Relaxed structures: SrAg4PbO4

In SrAg4PbO4, one O atom in 12 (3-fold site) was replaced by N, P or Cl. All runs used one cell of 30 atoms, in which the atoms and the lattice relaxed.

N substituting for O (3-fold site) in SrAg4PbO4 (C2), 1 in 12, spin-polarized, relaxed in PBE:
30
Lattice="-6.6267 -0.0369 0.0027 0.0035 -0.016 -9.0653 -2.7435 -9.5897 4.5165" pbc="T T T"
O -4.487 -1.223 -8.429
Ag -1.703 -0.086 -6.784
Pb -6.355 -3.233 -5.41
O -7.642 -7.77 -5.171
N -4.848 -5.12 -5.23
O -1.267 -1.343 -5.167
Ag -2.966 -8.069 -4.554
Ag -2.959 -4.671 -4.622
Ag -3.233 -1.651 -4.504
O -4.928 -8.465 -3.922
O -7.624 -4.365 -3.904
O -5.216 -2.016 -3.863
Sr -6.326 -6.448 -3.647
Ag -7.644 -9.602 -2.251
Ag -4.819 -3.261 -2.218
Ag -1.412 -3.14 -2.22
Pb -2.947 -6.403 -1.008
Pb -3.332 -0.052 -0.947
O -8.026 -8.334 -0.644
O -4.453 -4.529 -0.609
O -1.794 -1.918 -0.568
Ag -6.077 -7.975 -0.032
Ag -6.412 -4.902 -0.026
Ag -6.471 -1.587 0.044
O -4.114 -7.563 0.573
O -1.757 -5.267 0.559
Sr -9.352 -9.601 0.92
Sr -3.134 -3.258 0.962
Ag -4.535 -6.311 2.225
Ag -7.983 -6.496 2.255

P substituting for O (3-fold site) in SrAg4PbO4 (C2), 1 in 12, spin-polarized, relaxed in PBE:
30
Lattice="-6.7012 -0.0828 -0.0739 -0.1007 -0.3886 -9.3241 -2.7852 -9.4674 4.2172" pbc="T T T"
O -4.798 -1.767 -8.736
Ag -5.086 -0.463 -7.115
Ag -1.835 -0.452 -6.988
O -8.064 -8.076 -5.637
P -4.676 -5.718 -5.629
Pb -6.47 -3.366 -5.59
O -1.222 -1.458 -5.249
Ag -3.408 -8.203 -5.062
Ag -2.721 -4.78 -4.825
Ag -3.212 -1.818 -4.67
O -5.346 -8.833 -4.405
O -5.224 -2.135 -4.123
O -7.539 -4.504 -3.951
Sr -6.892 -6.959 -3.861
Ag -4.896 -3.296 -2.411
Ag -1.393 -3.151 -2.269
O -8 -8.293 -1.573
Pb -3.047 -6.211 -1.428
Pb -3.526 -0.128 -0.937
O -4.545 -4.53 -0.766
Ag -6.111 -8.053 -0.728
O -1.918 -1.929 -0.636
Ag -6.522 -4.993 -0.262
O -4.175 -7.652 -0.073
Ag -6.68 -1.652 -0.051
Sr -9.269 -9.506 0.175
O -1.819 -5.334 0.292
Sr -3.232 -3.354 0.879
Ag -4.555 -6.51 1.693
Ag -8.193 -6.534 1.971

Cl substituting for O (3-fold site) in SrAg4PbO4 (C2), 1 in 12, relaxed in PBE:
30
Lattice="-6.7121 0.0504 -0.1952 -0.2565 -0.4803 -9.3083 -2.524 -9.4752 4.0475" pbc="T T T"
O -4.835 -1.785 -8.816
Ag -5.169 -0.407 -7.25
Ag -1.952 -0.431 -7.016
Cl -4.501 -5.52 -6.098
O -7.783 -8.099 -5.904
Pb -6.676 -3.193 -5.745
O -1.383 -1.444 -5.254
Ag -3.051 -8.543 -5.2
O -5.08 -8.816 -4.673
Ag -3.392 -1.781 -4.726
Ag -2.969 -4.625 -4.156
O -5.423 -2.031 -4.221
Sr -6.668 -6.919 -4.136
O -7.382 -4.539 -4.102
Ag -4.943 -3.278 -2.544
Ag -1.231 -3.253 -2.289
O -7.844 -8.17 -1.96
Pb -2.996 -6.197 -1.497
Ag -5.982 -8.051 -1.013
Pb -3.349 -0.092 -1.019
O -4.5 -4.505 -0.864
O -1.782 -1.943 -0.705
Ag -6.503 -4.906 -0.404
Sr -9.128 -9.369 -0.174
O -4.074 -7.71 -0.215
Ag -6.55 -1.589 -0.211
O -1.81 -5.364 0.268
Sr -3.178 -3.323 0.756
Ag -5.117 -6.692 1.467
Ag -7.97 -6.501 1.714
